Relaxed structures: Zr2Ir2Al3Ga

Biaxial strain was applied to Zr2Ir2Al3Ga in the (010) plane. Positive strain is tensile. Indices refer to the conventional cell of the ordered crystal (Cm). The atoms and the rest of the lattice relaxed, so that the only stress is the imposed one.

Zr2Ir2Al3Ga (Cm), +1% biaxial strain in the (010) plane, relaxed in r2SCAN (VASP):
{"group": "Cm", "cell": {"a": 9.816, "b": 4.138, "c": 6.727, "beta": 90.27}, "sites": [["Al", "2a", 0.143, 0.5, 0.4467], ["Al", "2a", 0.3602, 0, 0.5522], ["Al", "2a", 0.3618, 0, 0.9482], ["Ga", "2a", 0.1295, 0.5, 0.0482], ["Ir", "2a", 0.2119, 0, 0.2498], ["Ir", "2a", 0.2934, 0.5, 0.7527], ["Zr", "2a", 0.0757, 0, 0.7531], ["Zr", "2a", 0.4245, 0.5, 0.2491]]}

Zr2Ir2Al3Ga (Cm), +1% biaxial strain in the (010) plane, relaxed in PBEsol (VASP):
{"group": "Cm", "cell": {"a": 9.768, "b": 4.12, "c": 6.694, "beta": 90.29}, "sites": [["Al", "2a", 0.1409, 0.5, 0.4472], ["Al", "2a", 0.3619, 0, 0.5514], ["Al", "2a", 0.3635, 0, 0.9488], ["Ga", "2a", 0.1288, 0.5, 0.0478], ["Ir", "2a", 0.2115, 0, 0.2492], ["Ir", "2a", 0.2931, 0.5, 0.7528], ["Zr", "2a", 0.0764, 0, 0.7539], ["Zr", "2a", 0.4239, 0.5, 0.249]]}

Zr2Ir2Al3Ga (Cm), +2% biaxial strain in the (010) plane, relaxed in r2SCAN (VASP):
{"group": "Cm", "cell": {"a": 9.913, "b": 4.094, "c": 6.794, "beta": 90.27}, "sites": [["Al", "2a", 0.144, 0.5, 0.4466], ["Al", "2a", 0.3595, 0, 0.5526], ["Al", "2a", 0.3615, 0, 0.948], ["Ga", "2a", 0.1289, 0.5, 0.0481], ["Ir", "2a", 0.215, 0, 0.2496], ["Ir", "2a", 0.2907, 0.5, 0.7531], ["Zr", "2a", 0.0741, 0, 0.7531], ["Zr", "2a", 0.4262, 0.5, 0.249]]}

Zr2Ir2Al3Ga (Cm), +2% biaxial strain in the (010) plane, relaxed in PBEsol (VASP):
{"group": "Cm", "cell": {"a": 9.865, "b": 4.073, "c": 6.761, "beta": 90.29}, "sites": [["Al", "2a", 0.1417, 0.5, 0.4471], ["Al", "2a", 0.3615, 0, 0.5517], ["Al", "2a", 0.3633, 0, 0.9487], ["Ga", "2a", 0.1282, 0.5, 0.0477], ["Ir", "2a", 0.2146, 0, 0.2491], ["Ir", "2a", 0.2903, 0.5, 0.7531], ["Zr", "2a", 0.0747, 0, 0.7538], ["Zr", "2a", 0.4257, 0.5, 0.2489]]}

Zr2Ir2Al3Ga (Cm), +3% biaxial strain in the (010) plane, relaxed in r2SCAN (VASP):
{"group": "Cm", "cell": {"a": 10.011, "b": 4.048, "c": 6.86, "beta": 90.27}, "sites": [["Al", "2a", 0.1449, 0.5, 0.4463], ["Al", "2a", 0.359, 0, 0.553], ["Al", "2a", 0.3614, 0, 0.9478], ["Ga", "2a", 0.1284, 0.5, 0.0481], ["Ir", "2a", 0.2182, 0, 0.2494], ["Ir", "2a", 0.2878, 0.5, 0.7534], ["Zr", "2a", 0.0726, 0, 0.753], ["Zr", "2a", 0.4277, 0.5, 0.249]]}

Zr2Ir2Al3Ga (Cm), +3% biaxial strain in the (010) plane, relaxed in PBEsol (VASP):
{"group": "Cm", "cell": {"a": 9.962, "b": 4.024, "c": 6.827, "beta": 90.29}, "sites": [["Al", "2a", 0.1425, 0.5, 0.447], ["Al", "2a", 0.3611, 0, 0.5519], ["Al", "2a", 0.3632, 0, 0.9485], ["Ga", "2a", 0.1276, 0.5, 0.0477], ["Ir", "2a", 0.2177, 0, 0.2488], ["Ir", "2a", 0.2874, 0.5, 0.7535], ["Zr", "2a", 0.073, 0, 0.7538], ["Zr", "2a", 0.4275, 0.5, 0.2488]]}

Zr2Ir2Al3Ga (Cm), +3% biaxial strain in the (010) plane, other dimensions held, relaxed in r2SCAN (VASP):
{"group": "Cm", "cell": {"a": 10.011, "b": 4.178, "c": 6.86, "beta": 90.27}, "sites": [["Al", "2a", 0.1467, 0.5, 0.4466], ["Al", "2a", 0.3564, 0, 0.5527], ["Al", "2a", 0.359, 0, 0.948], ["Ga", "2a", 0.1321, 0.5, 0.0477], ["Ir", "2a", 0.2137, 0, 0.2498], ["Ir", "2a", 0.2926, 0.5, 0.7528], ["Zr", "2a", 0.0735, 0, 0.7538], ["Zr", "2a", 0.426, 0.5, 0.2486]]}

Zr2Ir2Al3Ga (Cm), +3% biaxial strain in the (010) plane, other dimensions held, relaxed in PBEsol (VASP):
{"group": "Cm", "cell": {"a": 9.962, "b": 4.163, "c": 6.827, "beta": 90.29}, "sites": [["Al", "2a", 0.1443, 0.5, 0.4471], ["Al", "2a", 0.3586, 0, 0.5517], ["Al", "2a", 0.361, 0, 0.9486], ["Ga", "2a", 0.1311, 0.5, 0.0475], ["Ir", "2a", 0.2131, 0, 0.2491], ["Ir", "2a", 0.2923, 0.5, 0.7529], ["Zr", "2a", 0.0744, 0, 0.7547], ["Zr", "2a", 0.4253, 0.5, 0.2484]]}
